Crystal record: ScSbI6 (R3)

This crystal was modelled from BiSbI6 (R3; itself made from BiI3 by substitution) by replacing Bi by Sc.

Method
We optimised the atoms and lattice with plane-wave PBE+D3(BJ) in VASP, keeping the symmetry. For comparison we relaxed it with the machine-learned potential PET-MAD-S 1.6+D3(BJ).

Computing times, on virtual CPUs of a shared server
Method | k-points | One run
PBE+D3(BJ) (VASP) | 5×5×5 | 3.8 min on 1 CPU
PET-MAD-S 1.6+D3(BJ) | n/a | under 1 s on 1 CPU
One run is the wall time to compute the 8-atom cell from scratch, at fixed geometry with those k-points, plus any analysis of its bands, orbitals and charges, which differs between methods.

Spin-orbit coupling is left out of the properties listed below, though the crystal holds I. The formation energy's elemental references include the I2 molecule. In PBE+D3(BJ), the valence edge lies off the points of symmetry and was only roughly located, which at times puts the hole mass 10% or more off.

Structure
The crystal is trigonal (R3). Its primitive cell in POSCAR format:
ScSbI6
1.0
3.6489 2.1067 6.7356
-3.6489 2.1067 6.7356
0 -4.2133 6.7356
Sb I Sc
1 6 1
Direct
0.6663 0.6663 0.6663
0.4178 0.7374 0.0974
0.0974 0.4178 0.7374
0.2461 0.9319 0.5698
0.9319 0.5698 0.2461
0.5698 0.2461 0.9319
0.7374 0.0974 0.4178
0.3334 0.3334 0.3334

Sc has 6 I at 2.88 to 2.89 Å; Sb has 6 I at 3.01 to 3.02 Å.

Properties
Property | PBE+D3(BJ) | PET-MAD-S 1.6+D3(BJ)
Band gap (eV) | 2.10 | n/a
Formation energy (eV/atom) | −1.130 | −1.178
Volume per atom (Å³) | 38.83 | 39.44
Bulk modulus (GPa) | n/a | 12
Harmonic-mean hole mass (m_e) | 0.96 | n/a

In PBE+D3(BJ) the gap is nearly direct; the valence edge is mainly I p; the conduction edge is mainly Sc d.

Stability
At 0 K, PET-MAD-S 1.6+D3(BJ) finds no imaginary vibration in a supercell of 64 atoms.